Mn4Ga4Al3In (Imm2)

Mn4Ga4Al3In was modelled from MnGaAl (Amm2) by replacing 25% of the Al by In in an ordered pattern.

The geometry is from PBEsol (420 eV cutoff) under symmetry constraints. Values from the machine-learned potential MACE-MPA-0 and r2SCAN follow a separate relaxation.

Computing times, on virtual CPUs of a shared AMD EPYC server
Method | k-points | One run
PBEsol | 7×7×7 | 4.1 min on 1 CPU
r2SCAN | 7×7×7 | 1.7 min on 2 CPUs
MACE-MPA-0 | n/a | under 1 s on 1 CPU
PBEsol+DMFT (w2dynamics) | 8×8×8 | not given
One run is the wall time to compute the 12-atom cell from scratch, at fixed geometry with those k-points, plus any analysis of its bands, orbitals and charges, which differs between methods. DMFT's k-points and times are for primitive cells, which can have fewer atoms, and one run covers its bands and all the iterations of its loop.

The formation energy's elemental references include antiferromagnetic fcc Mn. Bulk Mn4Ga4Al3In was computed with parallel spins. At its relaxed geometry under PBEsol, the lower of two antiparallel starts ends within 15 meV per magnetic atom, so the true order is left open.

Property | PBEsol | MACE-MPA-0 | r2SCAN
Formation energy (eV/atom) | −0.131 | −0.160 | n/a
Spin moment per atom (μB) | 0.44 | n/a | 0.72
Volume per atom (Å³) | 15.99 | 17.07 | n/a
Bulk modulus (GPa) | 108 | 80 | n/a

It has no band gap in PBEsol, and the states at the Fermi level are mainly Mn d. Dynamical mean-field theory (PBEsol+DMFT in w2dynamics; U = 6 eV and J = 0.76 eV on Mn d) describes the paramagnet at 600 K. Such results depend on U and J. The paramagnet is a metal whose quasiparticles are damped, so its mass enhancement is rough. It has a mass enhancement of 3.0 and unscreened d moments of up to 1.3 μB.

At 0 K, PBEsol finds no imaginary vibration at the zone centre. Its PBEsol energy of mixing from MnGaAl and MnGaIn in the Amm2 structure is +13 meV/atom.

{"space_group": "Imm2 (No. 44)", "abc_angstrom": [5.296, 8.417, 8.607], "angles": [90, 90, 90], "sites": [["In", "2a", 0, 0, 0.2521], ["Al", "2b", 0, 0.5, 0.2522], ["Al", "4d", 0, 0.2491, 0.5057], ["Mn", "4c", 0.2596, 0, 0.5056], ["Mn", "4c", 0.2536, 0, 0.9947], ["Ga", "2a", 0, 0, 0.748], ["Ga", "2b", 0.5, 0, 0.2477], ["Ga", "4d", 0, 0.2489, 0.9969]]}